Relaxed structures: Ga4N3As

One point defect at a time was put into Ga4N3As: N vacancy (site 2 of 3); Ga vacancy (site 1 of 4); Ga vacancy (site 2 of 4). The perfect cell has 32 atoms. Its lattice was held, and the atoms relaxed.

Ga4N3As (Pmn21), relaxed in r2SCAN:
{"group": "Pmn2_1", "cell": {"a": 3.336, "b": 11.985, "c": 5.459}, "sites": [["As", "2a", 0, 0.5547, 0.3689], ["Ga", "2a", 0, 0.0341, 0.0111], ["Ga", "2a", 0, 0.19, 0.5132], ["Ga", "2a", 0, 0.5809, 0.9471], ["Ga", "2a", 0, 0.7454, 0.5167], ["N", "2a", 0, 0.0366, 0.3837], ["N", "2a", 0, 0.1877, 0.8816], ["N", "2a", 0, 0.7409, 0.8777]]}

Ga4N3As (Pmn21), relaxed in PBEsol:
{"group": "Pmn2_1", "cell": {"a": 3.283, "b": 12.278, "c": 5.369}, "sites": [["As", "2a", 0, 0.5614, 0.3796], ["Ga", "2a", 0, 0.0329, 0.0114], ["Ga", "2a", 0, 0.1872, 0.5122], ["Ga", "2a", 0, 0.586, 0.9388], ["Ga", "2a", 0, 0.7511, 0.5142], ["N", "2a", 0, 0.0371, 0.3838], ["N", "2a", 0, 0.1825, 0.8812], ["N", "2a", 0, 0.7447, 0.8788]]}

A neutral N vacancy (site 2 of 3) in Ga4N3As (Pmn21), 32-atom cell, relaxed in r2SCAN:
31
Lattice="-3.3357 0 -5.4594 3.3357 0 -5.4594 0 -11.9854 0" pbc="T T T"
Ga 0 -5.042 -10.586
N 0 -3.106 -10.253
Ga 0 -3.033 -8.283
Ga 0 -9.633 -8.204
Ga -1.687 -6.981 -7.883
Ga 1.687 -6.981 -7.883
N 0 -11.52 -7.571
N -1.664 -2.23 -7.556
N 1.664 -2.23 -7.556
N -1.698 -8.878 -7.479
N 1.698 -8.878 -7.479
As 0 -5.336 -7.479
Ga 0 -11.58 -5.517
Ga -1.749 -9.093 -5.491
Ga 1.749 -9.093 -5.491
Ga -1.685 -2.251 -5.545
Ga 1.685 -2.251 -5.545
Ga 0 -4.987 -5.165
N -1.692 -0.419 -4.85
N 1.692 -0.419 -4.85
N 0 -9.759 -4.8
N 0 -3.063 -4.803
As -1.642 -6.712 -4.746
As 1.642 -6.712 -4.746
Ga 0 -9.711 -2.812
Ga 0 -3.014 -2.834
Ga -1.681 -0.384 -2.826
Ga 1.681 -0.384 -2.826
N 0 -11.56 -2.164
As 0 -5.302 -1.991
Ga 0 -11.436 -0.131

A neutral N vacancy (site 2 of 3) in Ga4N3As (Pmn21), 32-atom cell, relaxed in PBEsol:
31
Lattice="-3.2834 0 -5.3692 3.2834 0 -5.3692 0 -12.2781 0" pbc="T T T"
Ga 0 -5.146 -10.323
N 0 -3.16 -10.091
Ga 0 -9.885 -8.068
Ga 0 -3.055 -8.137
Ga -1.681 -7.203 -7.708
Ga 1.681 -7.203 -7.708
N 0 -11.786 -7.467
N -1.677 -9.127 -7.351
N 1.677 -9.127 -7.351
As 0 -5.436 -7.438
N -1.639 -2.238 -7.436
N 1.639 -2.238 -7.436
Ga -1.664 -2.279 -5.452
Ga 1.664 -2.279 -5.452
Ga 0 -11.864 -5.441
Ga -1.769 -9.368 -5.358
Ga 1.769 -9.368 -5.358
Ga 0 -5.02 -5.072
N -1.664 -0.438 -4.782
N 1.664 -0.438 -4.782
N 0 -10.046 -4.728
As -1.557 -6.934 -4.718
As 1.557 -6.934 -4.718
N 0 -3.09 -4.74
Ga 0 -9.982 -2.767
Ga 0 -3.049 -2.786
Ga -1.653 -0.387 -2.787
Ga 1.653 -0.387 -2.787
N 0 -11.84 -2.127
As 0 -5.369 -1.961
Ga 0 -11.748 -0.122

A neutral Ga vacancy (site 1 of 4) in Ga4N3As (Pmn21), 32-atom cell, relaxed in r2SCAN:
31
Lattice="-3.3357 0 -5.4594 3.3357 0 -5.4594 0 -11.9854 0" pbc="T T T"
Ga 0.014 -4.923 -10.633
N 0.001 -9.742 -10.256
N 0.022 -3.065 -10.233
Ga 0.027 -9.804 -8.26
Ga 0.056 -2.833 -8.296
Ga -1.668 -7.058 -7.907
Ga 1.668 -7.029 -7.857
N -1.668 -2.26 -7.58
N -0.141 -11.493 -7.473
N -1.668 -8.895 -7.528
N 1.668 -8.911 -7.507
As -0.042 -5.286 -7.516
N 1.668 -2.515 -7.403
Ga -1.668 -9.057 -5.581
Ga -1.668 -2.212 -5.565
Ga -0.026 -11.625 -5.535
Ga 1.668 -9.051 -5.548
Ga 1.668 -2.234 -5.529
Ga -0.014 -4.923 -5.174
N -1.668 -0.441 -4.99
N -0.001 -9.742 -4.796
As 1.668 -6.676 -4.777
N -0.022 -3.065 -4.774
N 1.668 -0.424 -4.811
As -1.668 -6.696 -4.742
Ga -0.027 -9.804 -2.801
Ga -0.056 -2.833 -2.837
Ga 1.668 -0.37 -2.772
As 0.042 -5.286 -2.056
N 0.141 -11.493 -2.014
Ga 0.026 -11.625 -0.075

A neutral Ga vacancy (site 1 of 4) in Ga4N3As (Pmn21), 32-atom cell, relaxed in PBEsol:
31
Lattice="-3.2834 0 -5.3692 3.2834 0 -5.3692 0 -12.2781 0" pbc="T T T"
Ga 0.016 -5.014 -10.434
N 0.002 -10.009 -10.083
N 0.02 -3.135 -10.077
Ga 0.048 -2.868 -8.166
Ga 0.022 -10.048 -8.111
Ga -1.642 -7.256 -7.755
Ga 1.642 -7.23 -7.698
N -1.642 -2.275 -7.452
N -0.127 -11.751 -7.351
N -1.642 -9.111 -7.417
N 1.642 -9.129 -7.391
As -0.048 -5.41 -7.44
N 1.642 -2.589 -7.279
Ga -1.642 -9.307 -5.487
Ga 1.642 -9.305 -5.452
Ga -1.642 -2.241 -5.46
Ga -0.032 -11.918 -5.431
Ga 1.642 -2.274 -5.426
Ga -0.016 -5.014 -5.065
N -1.642 -0.476 -4.858
N -0.002 -10.009 -4.714
As -1.642 -6.878 -4.704
As 1.642 -6.855 -4.746
N -0.02 -3.135 -4.707
N 1.642 -0.45 -4.73
Ga -0.048 -2.868 -2.796
Ga -0.022 -10.048 -2.741
Ga 1.642 -0.364 -2.724
As 0.048 -5.41 -2.071
N 0.127 -11.751 -1.982
Ga 0.032 -11.918 -0.061

A neutral Ga vacancy (site 2 of 4) in Ga4N3As (Pmn21), 32-atom cell, relaxed in r2SCAN:
31
Lattice="-3.3357 0 -5.4594 3.3357 0 -5.4594 0 -11.9854 0" pbc="T T T"
Ga 0 -4.929 -10.646
N 0 -9.75 -10.459
N 0 -3.062 -10.232
Ga 0 -2.936 -8.26
Ga -1.63 -0.332 -8.223
Ga 1.63 -0.332 -8.223
Ga -1.641 -7.093 -7.924
Ga 1.641 -7.093 -7.924
N -1.797 -8.841 -7.483
N 1.797 -8.841 -7.483
As 0 -5.306 -7.498
N -1.686 -2.261 -7.525
N 1.686 -2.261 -7.525
N 0 -11.803 -7.405
Ga -1.679 -9.066 -5.603
Ga 1.679 -9.066 -5.603
Ga 0 -11.6 -5.507
Ga -1.67 -2.207 -5.53
Ga 1.67 -2.207 -5.53
Ga 0 -4.923 -5.166
N 0 -9.741 -4.814
As -1.662 -6.658 -4.776
As 1.662 -6.658 -4.776
N 0 -3.053 -4.786
N -1.685 -0.429 -4.779
N 1.685 -0.429 -4.779
Ga 0 -9.72 -2.788
Ga 0 -2.977 -2.812
N 0 -11.58 -2.109
As 0 -5.31 -2.063
Ga 0 -11.564 -0.049

A neutral Ga vacancy (site 2 of 4) in Ga4N3As (Pmn21), 32-atom cell, relaxed in PBEsol:
31
Lattice="-3.2834 0 -5.3692 3.2834 0 -5.3692 0 -12.2781 0" pbc="T T T"
Ga 0 -5.006 -10.42
N 0 -10.026 -10.234
N 0 -3.116 -10.061
Ga 0 -2.966 -8.111
Ga -1.612 -0.346 -8.078
Ga 1.612 -0.346 -8.078
Ga -1.623 -7.296 -7.782
Ga 1.623 -7.296 -7.782
N -1.748 -9.061 -7.383
N 1.748 -9.061 -7.383
As 0 -5.418 -7.432
N -1.668 -2.293 -7.396
N 1.668 -2.293 -7.396
N 0 -12.089 -7.285
Ga -1.658 -9.344 -5.519
Ga 1.658 -9.344 -5.519
Ga 0 -11.895 -5.408
Ga -1.645 -2.24 -5.427
Ga 1.645 -2.24 -5.427
Ga 0 -4.997 -5.069
As -1.623 -6.823 -4.754
As 1.623 -6.823 -4.754
N 0 -10.013 -4.737
N 0 -3.115 -4.714
N -1.658 -0.453 -4.694
N 1.658 -0.453 -4.694
Ga 0 -3.047 -2.756
Ga 0 -9.97 -2.743
N 0 -11.84 -2.063
As 0 -5.424 -2.049
Ga 0 -11.843 -0.028
